Relaxed structures: AgHg2InS4

In AgHg2InS4, a fraction x of the S atoms was replaced by Se. Every composition used one cell of 8 atoms with 4 of these sites, and the atoms and the lattice relaxed.

AgHg2InS4 (I-42m), relaxed in PBEsol (VASP):
{"group": "I-42m", "cell": {"a": 5.845, "c": 11.559}, "sites": [["Ag", "2a", 0, 0, 0], ["Hg", "4d", 0, 0.5, 0.25], ["In", "2b", 0, 0, 0.5], ["S", "8i", 0.2486, 0.2486, 0.6205]]}

AgHg2InS4 (I-42m), relaxed in mBEEF (VASP):
{"group": "I-42m", "cell": {"a": 5.932, "c": 11.648}, "sites": [["Ag", "2a", 0, 0, 0], ["Hg", "4d", 0, 0.5, 0.25], ["In", "2b", 0, 0, 0.5], ["S", "8i", 0.2435, 0.2435, 0.6217]]}

AgHg2InSeS3 (Cm), relaxed in PBEsol (VASP):
{"group": "Cm", "cell": {"a": 8.36, "b": 8.345, "c": 7.168, "beta": 125.39}, "sites": [["Ag", "2a", 0.0106, 0, 0.9842], ["Hg", "4b", 0.4979, 0.2461, 0.5069], ["In", "2a", 0.4943, 0, 0.9999], ["S", "2a", 0.3745, 0, 0.2459], ["S", "4b", 0.3753, 0.2468, 0.7597], ["Se", "2a", 0.3742, 0.5, 0.2367]]}

AgHg2InSeS3 (Cm), relaxed in mBEEF (VASP):
{"group": "Cm", "cell": {"a": 8.478, "b": 8.472, "c": 7.236, "beta": 125.53}, "sites": [["Ag", "2a", 0.0102, 0, 0.9862], ["Hg", "4b", 0.4978, 0.2475, 0.5051], ["In", "2a", 0.4934, 0, 0.9991], ["S", "2a", 0.3802, 0, 0.2482], ["S", "4b", 0.3752, 0.2421, 0.7579], ["Se", "2a", 0.3701, 0.5, 0.2403]]}

AgHg2InSe2S2 (Fmm2), relaxed in PBEsol (VASP):
{"group": "Fmm2", "cell": {"a": 8.433, "b": 8.438, "c": 11.847}, "sites": [["Ag", "4a", 0, 0, 0.0153], ["Hg", "8b", 0.25, 0.25, 0.2432], ["In", "4a", 0, 0, 0.5004], ["S", "8d", 0.2445, 0, 0.6201], ["Se", "8c", 0, 0.2443, 0.8789]]}

AgHg2InSe2S2 (Fmm2), relaxed in mBEEF (VASP):
{"group": "Fmm2", "cell": {"a": 8.554, "b": 8.568, "c": 11.911}, "sites": [["Ag", "4a", 0, 0, 0.9865], ["Hg", "8b", 0.25, 0.25, 0.255], ["In", "4a", 0, 0, 0.4987], ["S", "8c", 0, 0.2403, 0.3794], ["Se", "8d", 0.2498, 0, 0.123]]}

AgHg2InSe3S (Cm), relaxed in PBEsol (VASP):
{"group": "Cm", "cell": {"a": 8.542, "b": 8.531, "c": 7.317, "beta": 125.24}, "sites": [["Ag", "2a", 0.026, 0, 0.0142], ["Hg", "4b", 0.4911, 0.2462, 0.4934], ["In", "2a", 0.4951, 0, 0.0009], ["S", "2a", 0.3791, 0, 0.2459], ["Se", "2a", 0.3695, 0.5, 0.2355], ["Se", "4b", 0.374, 0.2534, 0.7583]]}

AgHg2InSe3S (Cm), relaxed in mBEEF (VASP):
{"group": "Cm", "cell": {"a": 8.655, "b": 8.641, "c": 7.382, "beta": 125.45}, "sites": [["Ag", "2a", 0.0232, 0, 0.0138], ["Hg", "4b", 0.4938, 0.2475, 0.4951], ["In", "2a", 0.494, 0, 0.0008], ["S", "2a", 0.3825, 0, 0.2465], ["Se", "2a", 0.3652, 0.5, 0.2385], ["Se", "4b", 0.3738, 0.2488, 0.7551]]}

AgHg2InSe4 (I-42m), relaxed in mBEEF (VASP):
{"group": "I-42m", "cell": {"a": 6.185, "c": 12.142}, "sites": [["Ag", "2a", 0, 0, 0], ["Hg", "4d", 0, 0.5, 0.25], ["In", "2b", 0, 0, 0.5], ["Se", "8i", 0.2465, 0.2465, 0.6221]]}
